Relaxed structures: PtSi

In PtSi, one Si atom in 16 was replaced by Mg or Pd. All runs used one cell of 32 atoms, in which the atoms and the lattice relaxed.

Mg substituting for Si in PtSi (Pnma), 1 in 16, relaxed in r2SCAN:
32
Lattice="-5.5793 0 -5.958 5.6114 0 -5.9883 -5.5953 -7.2465 0.0151" pbc="T T T"
Pt -0.026 -0.897 -10.768
Pt -2.844 -4.466 -10.1
Si -6.586 -6.341 -9.423
Si -0.984 -2.73 -9.448
Si -4.58 -4.53 -8.434
Si 1.015 -0.905 -8.449
Pt -2.74 -2.698 -7.782
Pt -8.328 -6.341 -7.739
Pt -2.823 -6.341 -7.726
Pt 0.058 -2.763 -7.174
Pt -5.538 -2.671 -7.159
Pt -5.585 -6.341 -7.088
Si -1.763 -4.561 -6.497
Si 3.833 -0.874 -6.512
Si -7.375 -4.524 -6.397
Si -1.78 -0.911 -6.412
Si -3.754 -2.728 -5.501
Si 1.842 -2.707 -5.516
Si -9.351 -6.341 -5.392
Si -3.821 -6.341 -5.438
Pt -5.546 -4.363 -4.863
Pt 0.05 -1.072 -4.878
Pt -0.042 -4.538 -4.795
Pt -2.796 -4.545 -4.127
Pt -2.86 -0.969 -4.127
Pt 2.799 -0.89 -4.142
Mg -6.588 -6.341 -3.576
Si -1 -2.704 -3.475
Si -4.61 -4.566 -2.516
Si 0.985 -0.869 -2.531
Pt -2.756 -2.736 -1.809
Pt -5.517 -6.341 -1.103

Mg substituting for Si in PtSi (Pnma), 1 in 16, relaxed in PBEsol:
32
Lattice="-5.5501 0 -5.9274 5.5784 0 -5.9541 -5.5643 -7.2379 0.0134" pbc="T T T"
Pt -0.008 -0.902 -10.719
Pt -2.813 -4.458 -10.038
Si -6.547 -6.333 -9.386
Si -0.98 -2.729 -9.407
Si -4.56 -4.523 -8.378
Si 1.004 -0.906 -8.392
Pt -2.75 -2.694 -7.752
Pt -8.304 -6.333 -7.712
Pt -2.827 -6.333 -7.701
Pt 0.032 -2.762 -7.124
Pt -5.532 -2.667 -7.111
Pt -5.575 -6.333 -7.042
Si -1.759 -4.555 -6.471
Si 3.806 -0.874 -6.485
Si -7.336 -4.519 -6.377
Si -1.772 -0.91 -6.39
Si -3.733 -2.722 -5.465
Si 1.831 -2.707 -5.478
Si -9.301 -6.333 -5.353
Si -3.8 -6.333 -5.399
Pt 0.067 -1.062 -4.86
Pt -0.022 -4.526 -4.778
Pt -5.497 -4.366 -4.847
Pt -2.761 -4.538 -4.098
Pt -2.827 -0.971 -4.097
Pt 2.803 -0.891 -4.111
Mg -6.543 -6.333 -3.561
Si -0.994 -2.699 -3.466
Si -4.585 -4.562 -2.493
Si 0.98 -0.867 -2.506
Pt -2.765 -2.735 -1.812
Pt -5.507 -6.333 -1.082

Pd substituting for Si in PtSi (Pnma), 1 in 16, relaxed in r2SCAN:
32
Lattice="-5.6016 0 -6.0411 5.6461 0 -6.0833 -5.6239 -7.0808 0.0211" pbc="T T T"
Pt -0.038 -0.937 -10.867
Pt -2.861 -4.341 -10.245
Si -0.98 -2.776 -9.588
Si -6.625 -6.196 -9.533
Si -4.604 -4.381 -8.574
Si 1.02 -0.929 -8.595
Pt -2.715 -2.686 -7.858
Pt -8.384 -6.196 -7.837
Pt -2.862 -6.196 -7.761
Pt -5.617 -6.196 -7.271
Pt 0.107 -2.816 -7.343
Pt -5.517 -2.495 -7.322
Si 3.875 -0.829 -6.554
Si -1.749 -4.481 -6.533
Si -7.422 -4.416 -6.469
Si -1.798 -0.894 -6.49
Si -3.768 -2.66 -5.608
Si 1.856 -2.651 -5.63
Si -3.872 -6.196 -5.541
Si -9.318 -6.196 -5.436
Pt -5.505 -4.27 -5.092
Pt 0.119 -1.041 -5.113
Pt -0.06 -4.374 -4.805
Pt -2.821 -4.447 -4.157
Pt -2.883 -0.97 -4.183
Pt 2.803 -0.863 -4.178
Pd -6.501 -6.196 -3.467
Si -1.003 -2.534 -3.526
Si -4.762 -4.642 -2.674
Si 0.862 -0.668 -2.695
Pt -2.737 -2.624 -1.795
Pt -5.51 -6.196 -0.914

Pd substituting for Si in PtSi (Pnma), 1 in 16, relaxed in PBEsol:
32
Lattice="-5.5742 0 -6.011 5.6146 0 -6.0493 -5.5944 -7.0622 0.0192" pbc="T T T"
Pt -0.018 -0.938 -10.821
Pt -2.833 -4.337 -10.179
Si -6.588 -6.179 -9.496
Si -0.977 -2.767 -9.541
Si -4.586 -4.37 -8.518
Si 1.009 -0.927 -8.537
Pt -8.359 -6.179 -7.807
Pt -2.87 -6.179 -7.755
Pt -2.727 -2.662 -7.832
Pt 0.081 -2.805 -7.289
Pt -5.513 -2.491 -7.27
Pt -5.606 -6.179 -7.221
Si -1.751 -4.468 -6.512
Si -1.787 -0.887 -6.46
Si 3.843 -0.829 -6.531
Si -7.381 -4.409 -6.441
Si 1.85 -2.653 -5.592
Si -3.744 -2.644 -5.573
Si -3.845 -6.179 -5.505
Si -9.283 -6.179 -5.401
Pt -5.462 -4.264 -5.066
Pt 0.133 -1.032 -5.085
Pt -0.039 -4.359 -4.791
Pt 2.812 -0.868 -4.15
Pt -2.783 -4.429 -4.131
Pt -2.854 -0.959 -4.148
Pd -6.464 -6.179 -3.46
Si -0.997 -2.53 -3.511
Si -4.732 -4.628 -2.654
Si 0.862 -0.669 -2.673
Pt -2.747 -2.635 -1.801
Pt -5.507 -6.179 -0.906
